Sr4SeS3 (Pm-3m)

This crystal was derived from SrSe (Fm-3m) by replacing 75% of the Se by S in an ordered pattern.

Method
We optimised the atoms and lattice with plane-wave PBEsol in VASP, keeping the symmetry. For comparison we relaxed it with the machine-learned potential PET-OMAD-S+D3(BJ) and LAK (VASP).

Computing times, on virtual CPUs of a shared server
Method | k-points | One run
PBEsol (VASP) | 4×4×4 | 45 s on 1 CPU
LAK (VASP) | 4×4×4 | 2.7 min on 1 CPU
PET-OMAD-S+D3(BJ) | n/a | under 1 s on 1 CPU
One run is the wall time to compute the 8-atom cell from scratch, at fixed geometry with those k-points, plus any analysis of its bands, orbitals and charges, which differs between methods.

The formation energy's elemental references include the S8 molecule.

Properties
Band gap (eV): PBEsol gives 2.20, LAK gives 3.07
Formation energy (eV/atom): PBEsol gives −2.149, PET-OMAD-S+D3(BJ) gives −2.306
Volume per atom (Å³): PBEsol gives 27.50, PET-OMAD-S+D3(BJ) gives 26.36, LAK gives 28.96
Mean static permittivity: PBEsol gives 11.9
Bulk modulus (GPa): PBEsol gives 51, PET-OMAD-S+D3(BJ) gives 55
Harmonic-mean electron mass (m_e): PBEsol gives 0.390, LAK gives 0.429
Harmonic-mean hole mass (m_e): PBEsol gives 0.46, LAK gives 0.57
Mean electronic permittivity: PBEsol gives 5.00
Shear modulus (GPa): PBEsol gives 33, PET-OMAD-S+D3(BJ) gives 33
Debye temperature from elasticity (K): PBEsol gives 316, PET-OMAD-S+D3(BJ) gives 315

In PBEsol the gap is direct in this ordered cell; the valence edge is mainly S p and Se p; the conduction edge is mainly Sr d.

Stability
At 0 K, PBEsol finds no imaginary vibration at the zone centre. Its PBEsol energy of mixing from SrSe and SrS in the Fm-3m structure is +11 meV/atom.

Structure
{"space_group": "Pm-3m (No. 221)", "abc_angstrom": [6.037, 6.037, 6.037], "angles": [90, 90, 90], "sites": [["S", "3c", 0, 0.5, 0.5], ["Se", "1a", 0, 0, 0], ["Sr", "3d", 0, 0, 0.5], ["Sr", "1b", 0.5, 0.5, 0.5]]}